Relaxed structures: PbPd2O3

In PbPd2O3, every Pd atom was replaced by Ni, Cu or Pt. Each began in the structure of PbPd2O3, and the atoms and the lattice relaxed within its symmetry.

PbPt2O3 (Cmmm), held on the lattice of PbPd2O3, relaxed in r2SCAN (VASP):
{"group": "Cmmm", "cell": {"a": 4.058, "b": 12.401, "c": 3.523}, "sites": [["O", "2b", 0, 0.5, 0], ["O", "4i", 0, 0.1769, 0], ["Pb", "2d", 0, 0, 0.5], ["Pt", "4i", 0, 0.3391, 0]]}

PbPt2O3 (Cmmm), held on the lattice of PbPd2O3, relaxed in PBEsol (VASP):
{"group": "Cmmm", "cell": {"a": 3.987, "b": 12.541, "c": 3.495}, "sites": [["O", "2b", 0, 0.5, 0], ["O", "4i", 0, 0.1815, 0], ["Pb", "2d", 0, 0, 0.5], ["Pt", "4i", 0, 0.3409, 0]]}
